Computed properties of Rb4GaVF12 (P-3m1)

The starting structure is that of Rb2GeF6 (P-3m1), with Ge replaced by equal parts of Ga and V in one ordered arrangement.

Method
We optimised the atoms and lattice with plane-wave PBEsol in our DFT code, keeping the symmetry. We then ran the hybrid HSE06 (VASP) on the result. For comparison we relaxed it with the machine-learned potential PET-MAD-S 1.6.

Computing times, on virtual CPUs of a shared Intel Xeon (Granite Rapids) server
Method | k-points | One run
PBEsol (our DFT code) | 4×4×2 | 44 s on 1 CPU
r2SCAN+D3(BJ) (our DFT code) | 4×4×2 | 26 s on 1 CPU
HSE06 (VASP) | 2×2×1 | not given
PET-MAD-S 1.6 | n/a | under 1 s on 1 CPU
One run is the wall time to compute the 18-atom cell from scratch, at fixed geometry with those k-points, plus any analysis of its bands, orbitals and charges, which differs between methods.

Structure
The crystal is trigonal (P-3m1). Its primitive cell in POSCAR format:
Rb4GaVF12
1.0
0 5.1211 2.9566
0 -5.1211 2.9566
10.1855 0 0
F V Ga Rb
12 1 1 4
Direct
0.8569 0.1431 0.4
0.8569 0.7137 0.4
0.2863 0.1431 0.4
0.1533 0.8467 0.107
0.1533 0.3067 0.107
0.6933 0.8467 0.107
0.8467 0.1533 0.893
0.8467 0.6933 0.893
0.3067 0.1533 0.893
0.1431 0.8569 0.6
0.1431 0.2863 0.6
0.7137 0.8569 0.6
0 0 0.5
0 0 0
0.3333 0.6667 0.2983
0.6667 0.3333 0.1018
0.3333 0.6667 0.8982
0.6667 0.3333 0.7017

Stability
At 0 K, PBEsol finds no imaginary vibration at the zone centre.

Properties
Property | PBEsol | HSE06 | PET-MAD-S 1.6
Band gap (eV) | 1.24 | 2.79 | n/a
Formation energy (eV/atom) | −2.835 | n/a | −3.089
Volume per atom (Å³) | 17.14 | n/a | 16.45
Bulk modulus (GPa) | 14 | n/a | 21

In PBEsol the gap is direct; the valence edge is mainly F p; the conduction edge is mainly V d. In GPAW, PBEsol gives a band gap of 1.08 eV.